Relaxed structures: Hg4Se3Te

In Hg4Se3Te, every Hg atom was replaced by Zn or Cd. Each began in the structure of Hg4Se3Te, and the atoms and the lattice relaxed within its symmetry.

Hg4Se3Te (Pmm2), relaxed in LDA (CP2K):
{"group": "Pmm2", "cell": {"a": 4.373, "b": 8.756, "c": 6.166}, "sites": [["Hg", "1c", 0.5, 0, 0.511], ["Hg", "1d", 0.5, 0.5, 0.4709], ["Hg", "2g", 0, 0.2406, 0.0084], ["Se", "1a", 0, 0, 0.7511], ["Se", "2h", 0.5, 0.2417, 0.2505], ["Te", "1b", 0, 0.5, 0.7492]]}

Zn4Se3Te (Pmm2), relaxed in PBEsol (VASP):
{"group": "Pmm2", "cell": {"a": 4.069, "b": 8.139, "c": 5.731}, "sites": [["Se", "1a", 0, 0, 0.7496], ["Se", "2h", 0.5, 0.2419, 0.2503], ["Te", "1b", 0, 0.5, 0.7506], ["Zn", "1c", 0.5, 0, 0.5085], ["Zn", "1d", 0.5, 0.5, 0.4724], ["Zn", "2g", 0, 0.2372, 0.0092]]}

Zn4Se3Te (Pmm2), relaxed in LDA (CP2K):
{"group": "Pmm2", "cell": {"a": 4.036, "b": 8.071, "c": 5.68}, "sites": [["Se", "1a", 0, 0, 0.7497], ["Se", "2h", 0.5, 0.2417, 0.2503], ["Te", "1b", 0, 0.5, 0.7505], ["Zn", "1c", 0.5, 0, 0.5089], ["Zn", "1d", 0.5, 0.5, 0.4716], ["Zn", "2g", 0, 0.237, 0.0094]]}

Cd4Se3Te (Pmm2), relaxed in LDA (CP2K):
{"group": "Pmm2", "cell": {"a": 4.349, "b": 8.697, "c": 6.122}, "sites": [["Cd", "1c", 0.5, 0, 0.5091], ["Cd", "1d", 0.5, 0.5, 0.4724], ["Cd", "2g", 0, 0.2384, 0.009], ["Se", "1a", 0, 0, 0.7494], ["Se", "2h", 0.5, 0.2418, 0.2503], ["Te", "1b", 0, 0.5, 0.7506]]}

Cd4Se3Te (Pmm2), held on the lattice of Hg4Se3Te, relaxed in PBEsol (VASP):
{"group": "Pmm2", "cell": {"a": 4.413, "b": 8.836, "c": 6.225}, "sites": [["Cd", "1c", 0.5, 0, 0.5081], ["Cd", "1d", 0.5, 0.5, 0.4739], ["Cd", "2g", 0, 0.2387, 0.0085], ["Se", "1a", 0, 0, 0.7496], ["Se", "2h", 0.5, 0.2423, 0.2503], ["Te", "1b", 0, 0.5, 0.7507]]}

Cd4Se3Te (Pmm2), held on the lattice of Hg4Se3Te, relaxed in LDA (CP2K):
{"group": "Pmm2", "cell": {"a": 4.373, "b": 8.755, "c": 6.166}, "sites": [["Cd", "1c", 0.5, 0, 0.5085], ["Cd", "1d", 0.5, 0.5, 0.4729], ["Cd", "2g", 0, 0.2384, 0.0088], ["Se", "1a", 0, 0, 0.7496], ["Se", "2h", 0.5, 0.242, 0.2504], ["Te", "1b", 0, 0.5, 0.7507]]}
